Relaxed structures: CsNaTlBi

In CsNaTlBi, a fraction x of the Bi atoms was replaced by Sb. Every composition used one cell of 16 atoms with 4 of these sites, and the atoms and the lattice relaxed.

CsNaTlBi (R3m), relaxed in HSE06 (VASP):
{"group": "R3m", "cell": {"a": 5.326, "c": 20.49}, "sites": [["Bi", "3a", 0, 0, 0.5268], ["Cs", "3a", 0, 0, 0.0033], ["Na", "3a", 0, 0, 0.2025], ["Tl", "3a", 0, 0, 0.788]]}

CsNaTlBi (R3m), relaxed in r2SCAN (VASP):
{"group": "R3m", "cell": {"a": 5.305, "c": 20.378}, "sites": [["Bi", "3a", 0, 0, 0.4717], ["Cs", "3a", 0, 0, 0.9958], ["Na", "3a", 0, 0, 0.7997], ["Tl", "3a", 0, 0, 0.2121]]}

Cs4Na4Tl4Bi3Sb (R3m), relaxed in PBEsol (VASP):
{"group": "R3m", "cell": {"a": 10.505, "c": 19.578}, "sites": [["Bi", "9b", 0.1672, 0.3344, 0.3078], ["Cs", "3a", 0, 0, 0.494], ["Cs", "9b", 0.0027, 0.5014, 0.495], ["Na", "3a", 0, 0, 0.2944], ["Na", "9b", 0.1688, 0.3377, 0.6279], ["Sb", "3a", 0, 0, 0.979], ["Tl", "3a", 0, 0, 0.7134], ["Tl", "9b", 0.0023, 0.5012, 0.7149]]}

Cs4Na4Tl4Bi3Sb (R3m), relaxed in r2SCAN (VASP):
{"group": "R3m", "cell": {"a": 10.563, "c": 20.374}, "sites": [["Bi", "9b", 0.1672, 0.3343, 0.8046], ["Cs", "3a", 0, 0, 0.9953], ["Cs", "9b", 0.0033, 0.5016, 0.9965], ["Na", "3a", 0, 0, 0.7987], ["Na", "9b", 0.1686, 0.3372, 0.1326], ["Sb", "3a", 0, 0, 0.474], ["Tl", "3a", 0, 0, 0.2114], ["Tl", "9b", 0.0026, 0.5013, 0.2124]]}

Cs2Na2Tl2BiSb (Pm), relaxed in HSE06 (VASP):
{"group": "Pm", "cell": {"a": 7.495, "b": 5.272, "c": 9.137, "beta": 113.93}, "sites": [["Bi", "1b", 0.5856, 0.5, 0.0276], ["Cs", "1a", 0.008, 0, 0.9992], ["Cs", "1b", 0.0045, 0.5, 0.5051], ["Na", "1a", 0.6074, 0, 0.2063], ["Na", "1b", 0.6062, 0.5, 0.6982], ["Sb", "1a", 0.5802, 0, 0.5276], ["Tl", "1a", 0.3672, 0, 0.786], ["Tl", "1b", 0.3644, 0.5, 0.2912]]}

Cs2Na2Tl2BiSb (Pm), relaxed in PBEsol (VASP):
{"group": "Pm", "cell": {"a": 7.199, "b": 5.226, "c": 8.896, "beta": 112.47}, "sites": [["Bi", "1b", 0.4464, 0.5, 0.0254], ["Cs", "1a", 0.986, 0, 0.0021], ["Cs", "1b", 0.4949, 0.5, 0.5072], ["Na", "1a", 0.5929, 0, 0.2097], ["Na", "1b", 0.0862, 0.5, 0.7013], ["Sb", "1a", 0.9548, 0, 0.5241], ["Tl", "1a", 0.4241, 0, 0.7836], ["Tl", "1b", 0.9323, 0.5, 0.2877]]}

Cs2Na2Tl2BiSb (Pm), relaxed in r2SCAN (VASP):
{"group": "Pm", "cell": {"a": 7.437, "b": 5.25, "c": 9.117, "beta": 114.03}, "sites": [["Bi", "1b", 0.5882, 0.5, 0.0285], ["Cs", "1a", 0.0126, 0, 0], ["Cs", "1b", 0.0083, 0.5, 0.5061], ["Na", "1a", 0.6061, 0, 0.2058], ["Na", "1b", 0.6006, 0.5, 0.6972], ["Sb", "1a", 0.5802, 0, 0.5274], ["Tl", "1a", 0.3656, 0, 0.7861], ["Tl", "1b", 0.3622, 0.5, 0.29]]}

Cs4Na4Tl4BiSb3 (R3m), relaxed in PBEsol (VASP):
{"group": "R3m", "cell": {"a": 10.403, "c": 19.629}, "sites": [["Bi", "3a", 0, 0, 0.9723], ["Cs", "3a", 0, 0, 0.4965], ["Cs", "9b", 0.1683, 0.3365, 0.8287], ["Na", "3a", 0, 0, 0.2951], ["Na", "9b", 0.004, 0.502, 0.2947], ["Sb", "9b", 0.0011, 0.5005, 0.976], ["Tl", "3a", 0, 0, 0.715], ["Tl", "9b", 0.1679, 0.3358, 0.0469]]}

Cs4Na4Tl4BiSb3 (R3m), relaxed in r2SCAN (VASP):
{"group": "R3m", "cell": {"a": 10.464, "c": 20.372}, "sites": [["Bi", "3a", 0, 0, 0.4699], ["Cs", "3a", 0, 0, 0.9976], ["Cs", "9b", 0.1682, 0.3364, 0.33], ["Na", "3a", 0, 0, 0.798], ["Na", "9b", 0.004, 0.502, 0.7986], ["Sb", "9b", 0.0011, 0.5005, 0.4728], ["Tl", "3a", 0, 0, 0.2127], ["Tl", "9b", 0.1679, 0.3359, 0.545]]}

CsNaTlSb (R3m), relaxed in HSE06 (VASP):
{"group": "R3m", "cell": {"a": 5.221, "c": 20.57}, "sites": [["Cs", "3a", 0, 0, 0.9988], ["Na", "3a", 0, 0, 0.7973], ["Sb", "3a", 0, 0, 0.4722], ["Tl", "3a", 0, 0, 0.2111]]}

CsNaTlSb (R3m), relaxed in PBEsol (VASP):
{"group": "R3m", "cell": {"a": 5.176, "c": 19.651}, "sites": [["Cs", "3a", 0, 0, 0.004], ["Na", "3a", 0, 0, 0.2052], ["Sb", "3a", 0, 0, 0.5251], ["Tl", "3a", 0, 0, 0.7864]]}

CsNaTlSb (R3m), relaxed in r2SCAN (VASP):
{"group": "R3m", "cell": {"a": 5.208, "c": 20.343}, "sites": [["Cs", "3a", 0, 0, 0.0027], ["Na", "3a", 0, 0, 0.203], ["Sb", "3a", 0, 0, 0.5271], ["Tl", "3a", 0, 0, 0.7877]]}
